Relaxed structures: SrGe

The outermost plane of Sr on both faces of a (001) film of SrGe was replaced by Ca, Y or Ba. The film has 10 atoms in its cell. They relaxed, at the in-plane lattice that an earlier step gave it.

A (001) film of SrGe, about 10 Å thick, relaxed in PBEsol:
10
Lattice="6.1391 0.0004 0 -1.849 4.3909 0 0 0 21.2767" pbc="T T F"
Sr 2.894 3.803 6.257
Ge -0.274 2.469 6.473
Sr 1.47 0.619 8.497
Ge 4.522 1.904 8.518
Ge -0.249 2.48 10.638
Sr 2.851 3.785 10.638
Sr 1.47 0.619 12.78
Ge 4.522 1.904 12.758
Ge -0.274 2.469 14.803
Sr 2.894 3.803 15.02

A (001) film of SrGe, about 10 Å thick, relaxed in r2SCAN:
10
Lattice="6.1391 0.0004 0 -1.849 4.3909 0 0 0 21.2767" pbc="T T F"
Sr 2.887 3.8 6.171
Ge -0.287 2.464 6.431
Sr 1.473 0.62 8.464
Ge 4.53 1.908 8.49
Ge -0.24 2.484 10.638
Sr 2.859 3.789 10.638
Sr 1.473 0.62 12.813
Ge 4.53 1.908 12.786
Ge -0.287 2.464 14.846
Sr 2.887 3.8 15.106

A (001) film of SrGe, about 10 Å thick, with Ca for the outermost Sr, relaxed in PBEsol:
10
Lattice="6.1391 0.0004 0 -1.849 4.3909 0 0 0 21.7621" pbc="T T F"
Ge -0.316 2.452 6.694
Ca 2.954 3.829 6.676
Sr 1.471 0.62 8.708
Ge 4.513 1.9 8.766
Ge -0.259 2.476 10.881
Sr 2.84 3.781 10.881
Ge 4.513 1.9 12.996
Sr 1.471 0.62 13.054
Ge -0.316 2.452 15.068
Ca 2.954 3.829 15.086

A (001) film of SrGe, about 10 Å thick, with Ca for the outermost Sr, relaxed in r2SCAN:
10
Lattice="6.1391 0.0004 0 -1.849 4.3909 0 0 0 21.7621" pbc="T T F"
Ca 2.952 3.828 6.59
Ge -0.331 2.445 6.652
Sr 1.474 0.621 8.674
Ge 4.521 1.904 8.738
Ge -0.252 2.479 10.881
Sr 2.846 3.783 10.881
Ge 4.521 1.904 13.024
Sr 1.474 0.621 13.088
Ge -0.331 2.445 15.11
Ca 2.952 3.828 15.172

A (001) film of SrGe, about 10 Å thick, with Y for the outermost Sr, relaxed in PBEsol:
10
Lattice="6.1391 0.0004 0 -1.849 4.3909 0 0 0 21.7621" pbc="T T F"
Ge -0.406 2.414 6.66
Y 3.13 3.903 6.87
Sr 1.482 0.624 8.725
Ge 4.436 1.868 8.795
Ge -0.292 2.462 10.881
Sr 2.834 3.778 10.881
Sr 1.482 0.624 13.037
Ge 4.436 1.868 12.968
Y 3.13 3.903 14.892
Ge -0.406 2.414 15.102

A (001) film of SrGe, about 10 Å thick, with Y for the outermost Sr, relaxed in r2SCAN:
10
Lattice="6.1391 0.0004 0 -1.849 4.3909 0 0 0 21.7621" pbc="T T F"
Ge -0.408 2.413 6.605
Y 3.132 3.904 6.794
Sr 1.473 0.62 8.705
Ge 4.433 1.867 8.749
Ge -0.289 2.463 10.881
Sr 2.854 3.787 10.881
Ge 4.433 1.867 13.013
Sr 1.473 0.62 13.057
Y 3.132 3.904 14.968
Ge -0.408 2.413 15.157

A (001) film of SrGe, about 10 Å thick, with Ba for the outermost Sr, relaxed in PBEsol:
10
Lattice="6.1391 0.0004 0 -1.849 4.3909 0 0 0 21.7621" pbc="T T F"
Ba 2.876 3.796 6.333
Ge -0.23 2.488 6.783
Sr 1.47 0.619 8.775
Ge 4.505 1.897 8.76
Ge -0.259 2.475 10.881
Sr 2.843 3.782 10.881
Sr 1.47 0.619 12.987
Ge 4.505 1.897 13.002
Ge -0.23 2.488 14.979
Ba 2.876 3.796 15.429

A (001) film of SrGe, about 10 Å thick, with Ba for the outermost Sr, relaxed in r2SCAN:
10
Lattice="6.1391 0.0004 0 -1.849 4.3909 0 0 0 21.7621" pbc="T T F"
Ba 2.863 3.79 6.219
Ge -0.248 2.48 6.737
Sr 1.476 0.621 8.737
Ge 4.519 1.903 8.734
Ge -0.246 2.481 10.881
Sr 2.854 3.787 10.881
Sr 1.476 0.621 13.025
Ge 4.519 1.903 13.028
Ge -0.248 2.48 15.025
Ba 2.863 3.79 15.543
